Relaxed structures: Li4RhH4

Films of Li4RhH4 with (001) faces were cut to different thicknesses. Each has the bulk's composition, and bare surfaces. The in-plane lattice was held at the bulk's, and all atoms relaxed.

Li4RhH4 (I4/m), relaxed in PBE (GPAW):
{"group": "I4/m", "cell": {"a": 6.293, "c": 4.091}, "sites": [["H", "8h", 0.0665, 0.7352, 0], ["Li", "8h", 0.1132, 0.719, 0.5], ["Rh", "2a", 0, 0, 0]]}

The (001) surface of Li4RhH4 (I4/m), 4.0 Å film, relaxed in PBEsol (VASP):
18
Lattice="6.2164 0 0 0 6.2164 0 0 0 15.0099" pbc="T T F"
Li 1.825 0.773 6.499
Li 5.444 1.825 6.499
Li 0.773 4.391 6.499
Li 4.391 5.444 6.499
H 3.557 1.471 6.607
H 1.471 2.659 6.607
H 4.745 3.557 6.607
H 2.659 4.745 6.607
Rh 3.108 3.108 6.706
Rh 0 0 8.304
H 1.637 0.449 8.403
H 5.768 1.637 8.403
H 0.449 4.579 8.403
H 4.579 5.768 8.403
Li 3.881 1.283 8.511
Li 1.283 2.336 8.511
Li 4.934 3.881 8.511
Li 2.336 4.934 8.511

The (001) surface of Li4RhH4 (I4/m), 6.0 Å film, relaxed in PBEsol (VASP):
27
Lattice="6.2164 0 0 0 6.2164 0 0 0 17.0199" pbc="T T F"
Li 1.799 0.746 6.5
H 3.553 1.47 6.541
Li 5.47 1.799 6.5
H 1.47 2.663 6.541
H 4.746 3.553 6.541
Li 0.746 4.417 6.5
H 2.663 4.746 6.541
Li 4.417 5.47 6.5
Rh 3.108 3.108 6.616
Rh 0 0 8.51
H 1.644 0.4 8.51
Li 3.838 1.373 8.51
H 5.817 1.644 8.51
Li 1.373 2.379 8.51
Li 4.844 3.838 8.51
H 0.4 4.572 8.51
Li 2.379 4.844 8.51
H 4.572 5.817 8.51
Rh 3.108 3.108 10.404
Li 1.799 0.746 10.52
H 3.553 1.47 10.478
Li 5.47 1.799 10.52
H 1.47 2.663 10.478
H 4.746 3.553 10.478
Li 0.746 4.417 10.52
H 2.663 4.746 10.478
Li 4.417 5.47 10.52

The (001) surface of Li4RhH4 (I4/m), 8.0 Å film, relaxed in PBEsol (VASP):
36
Lattice="6.2164 0 0 0 6.2164 0 0 0 19.0298" pbc="T T F"
Li 1.823 0.749 6.506
Li 5.467 1.823 6.506
Li 0.749 4.393 6.506
Li 4.393 5.467 6.506
H 3.571 1.47 6.552
H 1.47 2.645 6.552
Rh 3.108 3.108 6.635
H 4.746 3.571 6.552
H 2.645 4.746 6.552
Rh 0 0 8.458
H 1.648 0.413 8.483
Li 3.819 1.359 8.508
H 5.804 1.648 8.483
Li 1.359 2.398 8.508
Li 4.857 3.819 8.508
H 0.413 4.568 8.483
Li 2.398 4.857 8.508
H 4.568 5.804 8.483
Li 1.749 0.711 10.522
H 3.521 1.46 10.547
Li 5.506 1.749 10.522
H 1.46 2.695 10.547
H 4.756 3.521 10.547
Li 0.711 4.468 10.522
H 2.695 4.756 10.547
Li 4.468 5.506 10.522
Rh 3.108 3.108 10.572
Rh 0 0 12.395
H 1.638 0.463 12.478
Li 3.857 1.285 12.524
H 5.754 1.638 12.478
Li 1.285 2.359 12.524
Li 4.932 3.857 12.524
H 0.463 4.578 12.478
Li 2.359 4.932 12.524
H 4.578 5.754 12.478

The (001) surface of Li4RhH4 (I4/m), 8.0 Å film, relaxed in PBE (GPAW):
36
Lattice="6.2937 0 0 0 6.2937 0 0 0 19.0298" pbc="T T F"
Li 1.842 0.766 6.466
H 3.61 1.49 6.501
Li 5.528 1.842 6.466
H 1.49 2.684 6.501
H 4.804 3.61 6.501
Li 0.766 4.452 6.466
H 2.684 4.804 6.501
Li 4.452 5.528 6.466
Rh 3.147 3.147 6.578
Rh 0 0 8.435
H 1.665 0.417 8.468
Li 3.87 1.378 8.489
H 5.877 1.665 8.468
Li 1.378 2.424 8.489
Li 4.916 3.87 8.489
H 0.417 4.628 8.468
Li 2.424 4.916 8.489
H 4.628 5.877 8.468
Li 1.769 0.723 10.541
Li 5.571 1.769 10.541
Li 0.723 4.525 10.541
Li 4.525 5.571 10.541
H 3.564 1.482 10.562
H 1.482 2.73 10.562
Rh 3.147 3.147 10.595
H 4.812 3.564 10.562
H 2.73 4.812 10.562
Rh 0 0 12.452
H 1.657 0.463 12.529
H 5.831 1.657 12.529
H 0.463 4.636 12.529
H 4.636 5.831 12.529
Li 3.912 1.305 12.564
Li 1.305 2.381 12.564
Li 4.988 3.912 12.564
Li 2.381 4.988 12.564
